Crystal record: Lu2CoAl8 (P4/mmm)

The starting structure is that of Lu2CoGa8 (P4/mmm), with Ga replaced by Al.

PBEsol: plane-wave DFT (VASP), gave the structure
PET-OMat-S: machine-learned potential, relaxed for itself

Computing times, on virtual CPUs of a shared server
Method | k-points | One run
PBEsol (VASP) | 8×8×3 | 3.6 min on 1 CPU
r2SCAN (VASP) | 8×8×3 | 9.2 min on 2 CPUs
PET-OMat-S | n/a | under 1 s on 1 CPU
One run is the wall time to compute the 11-atom cell from scratch, at fixed geometry with those k-points, plus any analysis of its bands, orbitals and charges, which differs between methods.

The density of states is a broadened average over interpolated bands, and can be 20% or more from the value at the Fermi level itself. The properties listed below are for a state with no moment on Co.

Property | Method and value
Formation energy (eV/atom) | PBEsol gives −0.453, PET-OMat-S gives −0.430
Volume per atom (Å³) | PBEsol gives 17.02, PET-OMat-S gives 17.46
Bulk modulus (GPa) | PET-OMat-S gives 88
Density of states within 0.4 eV of E_F (states/eV per atom) | PBEsol gives 0.32

It has no band gap in PBEsol, and the states at the Fermi level are mainly Lu d, Co d and Al p.

At 0 K, PET-OMat-S finds no imaginary vibration in a supercell of 44 atoms.

data_Lu2CoAl8
_symmetry_space_group_name_H-M 'P4/mmm'
_symmetry_Int_Tables_number 123
_cell_length_a 4.138
_cell_length_b 4.138
_cell_length_c 10.939
_cell_angle_alpha 90
_cell_angle_beta 90
_cell_angle_gamma 90
loop_
_atom_site_label
_atom_site_fract_x
_atom_site_fract_y
_atom_site_fract_z
Al1 0 0.5 0.1177
Al2 0 0.5 0.5
Al3 0.5 0.5 0.3068
Co1 0 0 0
Lu1 0 0 0.3076